Crystal record: Ru3Ag (P4/mmm)

The starting structure is that of CuAl3 (P4/mmm), with Cu replaced by Ag and Al replaced by Ru.

How was it computed?
Structure relaxed by PBEsol in the program VASP. Relaxed separately: the machine-learned potential MACE-MPA-0.

Computing times, on virtual CPUs of a shared server
Method | k-points | One run
PBEsol (VASP) | 13×13×5 | 51 s on 1 CPU
MACE-MPA-0 | n/a | under 1 s on 1 CPU
One run is the wall time to compute the 4-atom cell from scratch, at fixed geometry with those k-points, plus any analysis of its bands, orbitals and charges, which differs between methods.

The density of states is a broadened average over interpolated bands, and can be 20% or more from the value at the Fermi level itself. The Fermi velocity is from interpolated bands, which at times puts it 10 to 20% too low.

Where are the atoms?
The crystal is tetragonal (P4/mmm). Its primitive cell in POSCAR format:
Ru3Ag
1.0
2.6865 0 0
0 2.6865 0
0 0 7.8491
Ru Ag
3 1
Direct
0 0 0.5
0.5 0.5 0.2686
0.5 0.5 0.7314
0 0 0

What does the calculation predict?
Property | Method and value
Formation energy (eV/atom) | PBEsol gives 0.362, MACE-MPA-0 gives 0.358
Volume per atom (Å³) | PBEsol gives 14.16, MACE-MPA-0 gives 14.81
Bulk modulus (GPa) | PBEsol gives 250, MACE-MPA-0 gives 178
Density of states at E_F (states/eV per atom) | PBEsol gives 1.28
Shear modulus (GPa) | PBEsol gives 116, MACE-MPA-0 gives 88
Debye temperature from elasticity (K) | PBEsol gives 427, MACE-MPA-0 gives 374
Highest phonon at Γ (cm⁻¹) | PBEsol gives 208, MACE-MPA-0 gives 157
Mean Fermi velocity (10⁵ m/s) | PBEsol gives 3.7

It has no band gap in PBEsol, and the states at the Fermi level are mainly Ru d. With 18×18×6 k-points in place of 13×13×5, PBEsol gives a mean Fermi velocity of 4.0 × 10⁵ m/s.

What is known of its stability?
At 0 K, PBEsol finds no imaginary vibration at the zone centre. In PBEsol it is unstable against its elements.